Relaxed structures from a DFT study of Y on Zn's site in ZnO (P63mc)

They can include metastable forms, forms that only their symmetry keeps from distorting, and reference structures, such as a clean host or a free molecule. Many lattices were held, and may come from another functional.

A supercell with the defect (36 O, 1 Y and 35 Zn atoms, charge +1), relaxed in r2SCAN:
72
Lattice="9.7223 0 0 4.8612 8.4198 0 0 0 10.4402" pbc="T T T"
Zn 3.312 1.876 0.017
Zn 6.417 1.876 0.017
Zn 8.07 4.738 0.017
Zn 11.382 4.738 0.017
Zn 6.517 7.426 0.017
Zn 12.935 7.426 0.017
O 3.224 1.865 1.987
O 6.493 1.865 1.988
O 4.858 4.676 1.962
O 8.11 4.666 1.987
O 11.329 4.666 1.987
O 6.475 7.496 1.988
O 9.72 7.483 1.967
O 12.964 7.497 1.988
O 9.719 1.869 2.084
Zn 4.858 0.927 2.607
Zn 3.244 3.744 2.608
Zn 6.47 3.744 2.608
Zn 4.858 6.537 2.609
Zn 8.104 6.549 2.607
Zn 11.334 6.549 2.607
Zn 1.644 0.917 2.702
Zn 8.071 0.917 2.702
Zn 9.719 3.771 2.702
O 4.864 0.935 4.577
O 3.25 3.748 4.579
O 6.477 3.749 4.579
O 4.864 6.542 4.58
O 8.108 6.553 4.577
O 11.342 6.552 4.577
O 1.614 0.942 4.662
O 8.113 0.942 4.662
O 9.724 3.734 4.662
Zn 3.264 1.888 5.211
Zn 6.464 1.888 5.211
Zn 4.864 4.68 5.228
Zn 8.083 4.691 5.211
Zn 11.368 4.691 5.211
Zn 6.483 7.462 5.212
Zn 9.726 7.487 5.209
Zn 12.969 7.462 5.211
Zn 9.726 1.873 5.316
O 3.258 1.886 7.187
O 6.458 1.886 7.187
O 4.858 4.675 7.209
O 8.074 4.685 7.187
O 11.364 4.686 7.187
O 6.475 7.455 7.187
O 9.72 7.483 7.187
O 12.964 7.456 7.187
O 9.719 1.868 7.354
Zn 1.686 0.892 7.754
Zn 4.857 0.927 7.814
Zn 8.028 0.892 7.754
Zn 3.242 3.743 7.831
Zn 6.473 3.743 7.831
Zn 9.718 3.819 7.754
Zn 4.858 6.539 7.831
Zn 8.104 6.549 7.814
Zn 11.333 6.549 7.814
O 1.764 0.856 9.758
O 4.864 0.924 9.79
O 7.964 0.856 9.758
O 3.232 3.738 9.82
O 6.496 3.738 9.82
O 9.725 3.906 9.758
O 4.864 6.563 9.82
O 8.117 6.558 9.79
O 11.333 6.558 9.79
Y 9.726 1.873 10.369
Zn 4.865 4.68 10.428
Zn 9.726 7.487 10.432

A supercell with the defect (96 O, 1 Y and 95 Zn atoms, charge +1), relaxed in r2SCAN:
192
Lattice="12.9631 0 0 6.4815 11.2264 0 0 0 15.6603" pbc="T T T"
Zn 3.337 1.87 0.009
Zn 6.482 1.88 0.007
Zn 9.627 1.87 0.008
Zn 11.297 4.761 0.009
Zn 14.631 4.76 0.009
Zn 9.716 7.48 0.007
Zn 16.212 7.48 0.006
Zn 8.152 10.209 0.009
Zn 17.775 10.209 0.009
O 3.231 1.869 1.98
O 6.481 1.871 1.983
O 9.731 1.869 1.98
O 4.856 4.674 1.975
O 8.106 4.674 1.975
O 11.348 4.67 1.98
O 14.577 4.67 1.98
O 6.481 7.49 1.975
O 9.721 7.483 1.983
O 12.963 7.479 1.977
O 16.204 7.483 1.983
O 8.098 10.299 1.98
O 11.338 10.292 1.977
O 14.587 10.292 1.976
O 17.827 10.299 1.98
O 12.962 1.871 2.053
Zn 4.864 0.932 2.619
Zn 8.097 0.932 2.619
Zn 3.243 3.743 2.624
Zn 6.481 3.745 2.609
Zn 9.719 3.743 2.624
Zn 4.864 6.546 2.608
Zn 8.098 6.546 2.609
Zn 11.342 6.552 2.619
Zn 14.583 6.552 2.619
Zn 6.481 9.352 2.624
Zn 9.725 9.352 2.62
Zn 12.962 9.354 2.604
Zn 16.2 9.352 2.619
Zn 1.651 0.917 2.68
Zn 11.31 0.917 2.68
Zn 12.962 3.778 2.68
O 1.621 0.936 4.632
O 4.857 0.938 4.593
O 8.107 0.939 4.593
O 11.343 0.936 4.632
O 3.237 3.74 4.598
O 6.482 3.743 4.585
O 9.727 3.74 4.598
O 12.964 3.743 4.632
O 4.862 6.549 4.584
O 8.102 6.549 4.584
O 11.343 6.544 4.593
O 14.584 6.544 4.593
O 6.482 9.361 4.598
O 9.718 9.358 4.593
O 12.964 9.355 4.581
O 16.209 9.358 4.593
Zn 3.248 1.875 5.249
Zn 6.482 1.874 5.217
Zn 9.716 1.875 5.249
Zn 4.864 4.68 5.217
Zn 8.1 4.68 5.217
Zn 11.337 4.682 5.249
Zn 14.591 4.682 5.249
Zn 6.482 7.482 5.217
Zn 9.721 7.483 5.217
Zn 12.964 7.487 5.217
Zn 16.207 7.483 5.217
Zn 8.103 10.284 5.249
Zn 11.345 10.29 5.217
Zn 14.582 10.29 5.217
Zn 17.825 10.284 5.249
Zn 12.964 1.872 5.266
O 3.234 1.867 7.225
O 6.481 1.873 7.195
O 9.728 1.868 7.225
O 12.962 1.871 7.241
O 4.861 4.678 7.194
O 8.1 4.678 7.194
O 11.348 4.674 7.225
O 14.577 4.674 7.225
O 6.481 7.483 7.194
O 9.719 7.483 7.195
O 12.962 7.485 7.194
O 16.205 7.483 7.195
O 8.101 10.297 7.225
O 11.343 10.289 7.193
O 14.582 10.29 7.193
O 17.824 10.297 7.225
Zn 4.866 0.931 7.823
Zn 8.096 0.931 7.823
Zn 3.247 3.745 7.829
Zn 6.481 3.743 7.825
Zn 9.714 3.746 7.829
Zn 4.861 6.547 7.825
Zn 8.099 6.547 7.825
Zn 11.342 6.555 7.823
Zn 14.582 6.555 7.823
Zn 6.481 9.346 7.829
Zn 9.727 9.352 7.823
Zn 12.962 9.355 7.822
Zn 16.197 9.352 7.823
Zn 1.616 0.937 7.87
Zn 11.345 0.937 7.87
Zn 12.962 3.738 7.87
O 4.866 0.932 9.802
O 8.098 0.932 9.802
O 3.25 3.747 9.808
O 6.482 3.745 9.805
O 9.714 3.748 9.808
O 4.864 6.548 9.805
O 8.101 6.548 9.805
O 11.344 6.555 9.803
O 14.583 6.555 9.803
O 6.482 9.346 9.808
O 9.729 9.354 9.803
O 12.964 9.356 9.801
O 16.199 9.354 9.803
O 1.609 0.943 9.864
O 11.355 0.943 9.863
O 12.964 3.729 9.863
Zn 3.26 1.88 10.418
Zn 6.482 1.875 10.424
Zn 9.705 1.88 10.418
Zn 4.868 4.682 10.438
Zn 8.096 4.682 10.438
Zn 11.327 4.69 10.418
Zn 14.601 4.69 10.418
Zn 6.482 7.477 10.438
Zn 9.72 7.483 10.425
Zn 12.964 7.489 10.428
Zn 16.208 7.483 10.424
Zn 8.105 10.272 10.418
Zn 11.347 10.29 10.428
Zn 14.581 10.29 10.428
Zn 17.823 10.272 10.418
Zn 12.964 1.872 10.519
O 3.269 1.885 12.404
O 6.481 1.88 12.404
O 9.693 1.885 12.404
O 4.865 4.68 12.421
O 8.097 4.68 12.421
O 11.316 4.695 12.405
O 14.609 4.694 12.404
O 6.481 7.479 12.422
O 9.714 7.48 12.405
O 12.962 7.485 12.41
O 16.21 7.48 12.405
O 8.103 10.259 12.405
O 11.343 10.29 12.41
O 14.582 10.29 12.41
O 17.822 10.259 12.404
O 12.962 1.871 12.582
Zn 1.699 0.89 12.969
Zn 4.88 0.93 13.032
Zn 8.081 0.93 13.032
Zn 11.263 0.89 12.968
Zn 3.251 3.748 13.044
Zn 6.481 3.742 13.043
Zn 9.71 3.748 13.044
Zn 12.963 3.832 12.97
Zn 4.86 6.548 13.043
Zn 8.101 6.548 13.043
Zn 11.337 6.568 13.033
Zn 14.588 6.567 13.032
Zn 6.481 9.343 13.044
Zn 9.736 9.341 13.033
Zn 16.189 9.341 13.032
Zn 12.962 9.355 13.039
O 1.774 0.848 14.979
O 11.188 0.847 14.978
O 4.898 0.921 15.013
O 8.065 0.921 15.013
O 3.228 3.735 15.035
O 6.482 3.744 15.028
O 9.736 3.734 15.035
O 12.964 3.919 14.979
O 4.863 6.549 15.028
O 8.101 6.549 15.028
O 11.338 6.588 15.014
O 14.589 6.587 15.013
O 9.754 9.331 15.014
O 16.173 9.331 15.013
O 6.482 9.372 15.035
O 12.963 9.355 15.018
Y 12.962 1.87 15.557
Zn 4.866 4.68 15.656
Zn 8.099 4.68 15.656
Zn 6.482 7.481 15.656
Zn 12.964 7.498 15.657
Zn 11.355 10.285 15.656
Zn 14.572 10.284 15.656

A supercell with the defect (36 O, 1 Y and 35 Zn atoms, charge +1), relaxed in HSE06 with r2SCAN's correction to the forces for the k-mesh:
72
Lattice="9.7644 0 0 4.8822 8.4562 0 0 0 10.4873" pbc="T T T"
Zn 3.323 1.882 0.013
Zn 6.446 1.883 0.013
Zn 8.105 4.756 0.013
Zn 11.428 4.756 0.013
Zn 6.544 7.46 0.013
Zn 12.99 7.46 0.014
O 3.239 1.873 1.995
O 6.52 1.874 1.995
O 4.88 4.696 1.975
O 8.145 4.687 1.994
O 11.379 4.687 1.994
O 6.504 7.528 1.995
O 9.762 7.515 1.979
O 13.02 7.528 1.995
O 9.762 1.877 2.088
Zn 4.879 0.932 2.621
Zn 3.258 3.76 2.621
Zn 6.5 3.76 2.621
Zn 4.879 6.567 2.621
Zn 8.139 6.578 2.62
Zn 11.384 6.577 2.621
Zn 1.655 0.92 2.709
Zn 8.103 0.92 2.709
Zn 9.761 3.791 2.709
O 4.884 0.939 4.6
O 3.262 3.763 4.602
O 6.506 3.763 4.602
O 4.884 6.572 4.602
O 8.141 6.58 4.599
O 11.391 6.579 4.6
O 1.624 0.944 4.678
O 8.144 0.944 4.677
O 9.766 3.753 4.677
Zn 3.276 1.895 5.237
Zn 6.492 1.895 5.237
Zn 4.885 4.7 5.249
Zn 8.118 4.71 5.237
Zn 11.416 4.71 5.237
Zn 6.511 7.495 5.237
Zn 9.767 7.519 5.233
Zn 13.024 7.495 5.238
Zn 9.766 1.881 5.318
O 3.271 1.892 7.223
O 6.49 1.892 7.223
O 4.88 4.696 7.241
O 8.114 4.705 7.222
O 11.411 4.705 7.223
O 6.505 7.492 7.222
O 9.763 7.515 7.221
O 13.02 7.492 7.223
O 9.763 1.878 7.367
Zn 1.687 0.901 7.79
Zn 4.88 0.932 7.849
Zn 8.072 0.901 7.79
Zn 9.761 3.829 7.79
Zn 8.14 6.578 7.849
Zn 11.384 6.578 7.849
Zn 3.257 3.759 7.865
Zn 6.501 3.759 7.865
Zn 4.879 6.569 7.865
O 1.752 0.87 9.809
O 4.884 0.928 9.837
O 8.016 0.87 9.809
O 9.766 3.901 9.809
O 8.15 6.585 9.838
O 11.382 6.585 9.837
O 3.245 3.753 9.865
O 6.522 3.754 9.865
O 4.884 6.591 9.865
Y 9.767 1.881 10.43
Zn 4.884 4.7 10.478
Zn 9.767 7.519 10.481

A supercell with the defect (36 O, 1 Y and 35 Zn atoms, charge +1), relaxed in PBEsol with r2SCAN's correction to the forces for the k-mesh:
72
Lattice="9.708 0 0 4.854 8.4074 0 0 0 10.449" pbc="T T T"
Zn 3.304 1.874 0.017
Zn 6.41 1.875 0.017
Zn 8.059 4.73 0.017
Zn 11.364 4.728 0.017
Zn 6.507 7.417 0.017
Zn 12.917 7.417 0.017
O 3.219 1.862 1.986
O 6.482 1.863 1.986
O 4.851 4.669 1.965
O 8.097 4.659 1.986
O 11.312 4.659 1.986
O 6.466 7.484 1.986
O 9.705 7.471 1.969
O 12.944 7.484 1.986
O 9.704 1.866 2.091
Zn 4.85 0.926 2.612
Zn 3.239 3.738 2.613
Zn 6.461 3.738 2.614
Zn 4.85 6.528 2.614
Zn 8.091 6.539 2.612
Zn 11.318 6.538 2.612
Zn 1.643 0.914 2.703
Zn 8.056 0.914 2.703
Zn 9.703 3.767 2.703
O 4.857 0.934 4.58
O 3.246 3.743 4.582
O 6.469 3.744 4.583
O 4.858 6.534 4.583
O 8.096 6.543 4.58
O 11.327 6.543 4.58
O 1.615 0.94 4.66
O 8.099 0.94 4.66
O 9.711 3.732 4.661
Zn 3.259 1.886 5.219
Zn 6.456 1.886 5.219
Zn 4.858 4.674 5.234
Zn 8.073 4.685 5.219
Zn 11.352 4.684 5.219
Zn 6.475 7.452 5.219
Zn 9.712 7.477 5.216
Zn 12.95 7.452 5.219
Zn 9.711 1.871 5.308
O 3.252 1.882 7.192
O 6.449 1.882 7.192
O 4.851 4.668 7.212
O 8.063 4.677 7.193
O 11.346 4.677 7.193
O 6.465 7.445 7.193
O 12.945 7.445 7.192
O 9.705 7.471 7.191
O 9.704 1.865 7.338
Zn 1.677 0.894 7.763
Zn 4.85 0.925 7.823
Zn 8.022 0.894 7.762
Zn 3.237 3.736 7.84
Zn 6.463 3.736 7.84
Zn 9.704 3.806 7.763
Zn 4.85 6.529 7.84
Zn 8.093 6.539 7.822
Zn 11.317 6.539 7.822
O 1.753 0.86 9.766
O 4.856 0.923 9.797
O 7.959 0.859 9.765
O 3.229 3.733 9.825
O 6.485 3.733 9.826
O 9.711 3.891 9.766
O 8.106 6.549 9.797
O 11.316 6.548 9.797
O 4.857 6.553 9.825
Y 9.71 1.87 10.396
Zn 4.858 4.674 10.442
Zn 9.712 7.477 10.446
